Crystal record: LaY3Ta2Nb2O16 (C2)

LaY3Ta2Nb2O16 was derived from La2TaNbO8 (C2; itself made from YNbO4 by substitution) by replacing 75% of the La by Y in an ordered pattern.

How was it computed?
We optimised the atoms and lattice with plane-wave r2SCAN in VASP, keeping the symmetry. We then ran the hybrid HSE06 (VASP) on the result. For comparison we relaxed it with PBEsol (Quantum ESPRESSO).

Computing times, on virtual CPUs of a shared AMD EPYC server
Method | k-points | One run
r2SCAN (VASP) | 3×3×3 | not given
PBEsol (Quantum ESPRESSO) | 3×3×3 | 8.5 min on 8 CPUs
HSE06 (VASP) | 2×2×2 | not given
One run is the wall time to compute the 24-atom cell from scratch, at fixed geometry with those k-points, plus any analysis of its bands, orbitals and charges, which differs between methods.

Where are the atoms?
Monoclinic, C2 (No. 5), with a = 7.725 Å, b = 11.097 Å, c = 7.110 Å, β = 93.0°
O 4c (0.222, 0.2776, 0.481), 4c (0.269, 0.2845, 0.023), 4c (0.023, 0.2164, 0.770), 4c (0.024, 0.7181, 0.252), 4c (0.047, 0.4574, 0.704), 4c (0.048, 0.9632, 0.194), 4c (0.216, 0.0437, 0.548), 4c (0.202, 0.5417, 0.047)
Nb 4c (0.251, 0.6447, 0.246)
Y 4c (0.250, 0.1199, 0.247), 2a (0, 0.3794, 0)
La 2b (0, 0.8808, 1/2)
Ta 2b (0, 0.3541, 1/2), 2a (0, 0.8515, 0)

What does the calculation predict?
Band gap (eV): r2SCAN gives 4.18, HSE06 gives 5.31, PBEsol gives 3.69
Formation energy (eV/atom): r2SCAN gives −3.543, PBEsol gives −3.292
Volume per atom (Å³): r2SCAN gives 12.68, PBEsol gives 12.41
Harmonic-mean electron mass (m_e): r2SCAN gives 3.299

In r2SCAN the gap is indirect; the valence edge is mainly O p; the conduction edge is mainly Nb d.

What is known of its stability?
At 0 K, the machine-learned potential MACE-MPA-0 finds no imaginary vibration at the zone centre. Its r2SCAN energy of mixing from La2TaNbO8 and Y2TaNbO8 in the C2 structure is +9 meV/atom.